Relaxed structures: W3MoS7Se

In a sheet of W3MoS7Se, every Mo atom was replaced by Zr or Nb. Each began in the structure of W3MoS7Se, and the atoms and the in-plane lattice relaxed within its symmetry.

A sheet of W3MoS7Se, relaxed in r2SCAN (VASP):
12
Lattice="3.1985 0 0 0 11.0791 0 0 0 16.3306" pbc="T T F"
S 1.599 4.614 6.534
S 0 7.393 6.508
S 1.599 10.171 6.529
S 0 1.862 6.587
Mo 1.599 0.919 8.115
W 0 3.72 8.105
W 1.599 6.476 8.066
W 0 9.232 8.07
S 1.599 4.66 9.644
S 0 7.391 9.62
S 1.599 10.126 9.632
Se 0 1.861 9.828

A sheet of W3MoS7Se, relaxed in PBEsol (VASP):
12
Lattice="3.1598 0 0 0 10.9432 0 0 0 16.3306" pbc="T T F"
S 1.58 4.556 6.526
S 0 7.304 6.501
S 1.58 10.051 6.522
S 0 1.834 6.578
Mo 1.58 0.907 8.112
W 0 3.672 8.105
W 1.58 6.396 8.067
W 0 9.122 8.071
S 0 7.301 9.63
S 1.58 10.007 9.641
S 1.58 4.601 9.652
Se 0 1.834 9.834

A sheet of W3ZrS7Se, relaxed in r2SCAN (VASP):
12
Lattice="3.2817 0 0 0 11.4937 0 0 0 16.382" pbc="T T F"
S 0 2.097 6.559
S 1.641 4.835 6.583
S 0 7.586 6.553
S 1.641 10.395 6.568
Zr 1.641 1.029 8.103
W 0 3.973 8.139
W 1.641 6.692 8.099
W 0 9.437 8.084
S 0 7.605 9.633
S 1.641 10.379 9.611
S 1.641 4.877 9.664
Se 0 2.08 9.9

A sheet of W3ZrS7Se, relaxed in PBEsol (VASP):
12
Lattice="3.2227 0 0 0 11.3648 0 0 0 16.382" pbc="T T F"
S 0 7.502 6.542
S 0 2.071 6.552
S 1.611 4.776 6.572
S 1.611 10.286 6.553
Zr 1.611 0.998 8.092
W 0 3.918 8.141
W 1.611 6.617 8.099
W 0 9.344 8.081
S 0 7.525 9.64
S 1.611 10.271 9.617
S 1.611 4.824 9.677
Se 0 2.057 9.933

A sheet of W3NbS7Se, relaxed in r2SCAN (VASP):
12
Lattice="3.2488 0 0 0 11.2651 0 0 0 16.3682" pbc="T T F"
S 0 7.481 6.541
S 0 1.956 6.605
S 1.624 4.713 6.566
S 1.624 10.284 6.558
Nb 1.624 0.96 8.115
W 0 3.822 8.124
W 1.624 6.573 8.085
W 0 9.34 8.079
S 1.624 4.755 9.65
S 0 7.492 9.62
S 1.624 10.254 9.619
Se 0 1.944 9.853

A sheet of W3NbS7Se, relaxed in PBEsol (VASP):
12
Lattice="3.2096 0 0 0 11.1206 0 0 0 16.3682" pbc="T T F"
S 0 7.387 6.535
S 0 1.928 6.593
S 1.605 4.651 6.556
S 1.605 10.156 6.55
Nb 1.605 0.945 8.112
W 0 3.77 8.123
W 1.605 6.49 8.087
W 0 9.226 8.081
S 0 7.398 9.631
S 1.605 10.127 9.629
S 1.605 4.689 9.66
Se 0 1.915 9.86
